Monoclinic Rh4Al3GaGe2 from first principles

This crystal was built from Co2Ga2Ge (P-3m1) by replacing Co by Rh, then replacing 75% of the Ga by Al in an ordered pattern.

How was it computed?
We optimised the atoms and lattice with plane-wave r2SCAN in VASP, keeping the symmetry. For comparison we relaxed it with the machine-learned potential PET-OMat-S.

Computing times, on virtual CPUs of a shared Intel Xeon server
Method | k-points | One run
r2SCAN (VASP) | 8×8×8 | not given
r2SCAN (GPAW) | 8×8×8 | 17 min on 8 CPUs
PET-OMat-S | n/a | under 1 s on 1 CPU
One run is the wall time to compute the 10-atom cell from scratch, at fixed geometry with those k-points, plus any analysis of its bands, orbitals and charges, which differs between methods.

The density of states is a broadened average over interpolated bands, and can be 20% or more from the value at the Fermi level itself.

Where are the atoms?
data_Rh4Al3GaGe2
_symmetry_space_group_name_H-M 'Cm'
_symmetry_Int_Tables_number 8
_cell_length_a 12.609
_cell_length_b 4.133
_cell_length_c 7.159
_cell_angle_alpha 90
_cell_angle_beta 124.58
_cell_angle_gamma 90
loop_
_atom_site_label
_atom_site_fract_x
_atom_site_fract_y
_atom_site_fract_z
Rh1 0.4233 0 0.0881
Rh2 0.9237 0 0.592
Rh3 0.5784 0 0.911
Rh4 0.0739 0 0.4081
Al1 0.1819 0 0.8482
Al2 0.6815 0 0.3486
Al3 0.8189 0 0.1515
Ga1 0.315 0 0.6491
Ge1 0.0065 0 0.0072
Ge2 0.4968 0 0.4961

What does the calculation predict?
Method | Formation energy (eV/atom) | Volume per atom (Å³) | Bulk modulus (GPa) | Density of states within 0.4 eV of E_F (states/eV per atom)
r2SCAN | −0.677 | 15.36 | n/a | 0.40
PET-OMat-S | −0.632 | 15.78 | 143 | n/a

It has no band gap in r2SCAN, and the states at the Fermi level are mainly Rh d.

What is known of its stability?
At 0 K, PET-OMat-S finds no imaginary vibration in a supercell of 80 atoms. Its r2SCAN energy of mixing from Rh2Ga2Ge and Rh2Al2Ge in the P-3m1 structure is −3 meV/atom.